AlGaTe2 (Cm)

AlGaTe2 was modelled from GaTe (C2/m) by replacing 50% of the Ga by Al in an ordered pattern.

The geometry is from r2SCAN+D3(BJ) (our DFT code, 500 eV cutoff) under symmetry constraints. Single-point runs followed with the hybrid HSE06+D3(BJ) (VASP). Values from rVV10 (our DFT code) follow a separate relaxation.

Computing times, on virtual CPUs of a shared AMD EPYC server
Method | k-points | One run
r2SCAN+D3(BJ) (our DFT code) | 6×6×3 | 2.7 min on 1 CPU
r2SCAN+D3(BJ) (VASP) | 6×6×3 | not given
rVV10 (our DFT code) | 6×6×3 | 2.1 min on 1 CPU
r2SCAN+rVV10 (VASP) | 6×6×3 | not given
LMBJ (VASP) | 6×6×3 | not given
HISS+SOC (our DFT code) | 3×3×2 | 5.4 min on 6 CPUs
HSE06+D3(BJ) (VASP) | 3×3×2 | not given
One run is the wall time to compute the 12-atom cell from scratch, at fixed geometry with those k-points, plus any analysis of its bands, orbitals and charges, which differs between methods.

Spin-orbit coupling is left out of the properties listed below, though the crystal holds Te.

Property | r2SCAN+D3(BJ) | HSE06+D3(BJ) | rVV10
Band gap (eV) | 1.67 | 2.00 | 0.93
Formation energy (eV/atom) | −0.440 | n/a | −0.369
Volume per atom (Å³) | 31.00 | n/a | 31.72
Bulk modulus (GPa) | n/a | n/a | 25
Harmonic-mean electron mass (m_e) | n/a | n/a | 0.198
Harmonic-mean hole mass (m_e) | 0.59 | n/a | 0.37

In r2SCAN+D3(BJ) the gap is nearly direct; the valence edge is mainly Te p. LMBJ in the program VASP disagrees on the harmonic-mean electron mass, giving 0.304 m_e.

At 0 K, r2SCAN+D3(BJ) finds no imaginary vibration at the zone centre. Its r2SCAN+D3(BJ) energy of mixing from GaTe and AlTe in the C2/m structure is −13 meV/atom.

Monoclinic, Cm (No. 8), with a = 17.797 Å, b = 4.093 Å, c = 10.639 Å, β = 106.2°
Al 2a (0.9353, 0, 0.9121), 2a (0.7437, 0, 0.2960), 2a (0.2562, 0, 0.7038)
Ga 2a (0.0621, 0, 0.0834), 2a (0.6430, 0, 0.4145), 2a (0.3568, 0, 0.5851)
Te 2a (0.9562, 0, 0.6746), 2a (0.0450, 0, 0.3264), 2a (0.6584, 0, 0.6729), 2a (0.3423, 0, 0.3288), 2a (0.6544, 0, 0.0528), 2a (0.3466, 0, 0.9495)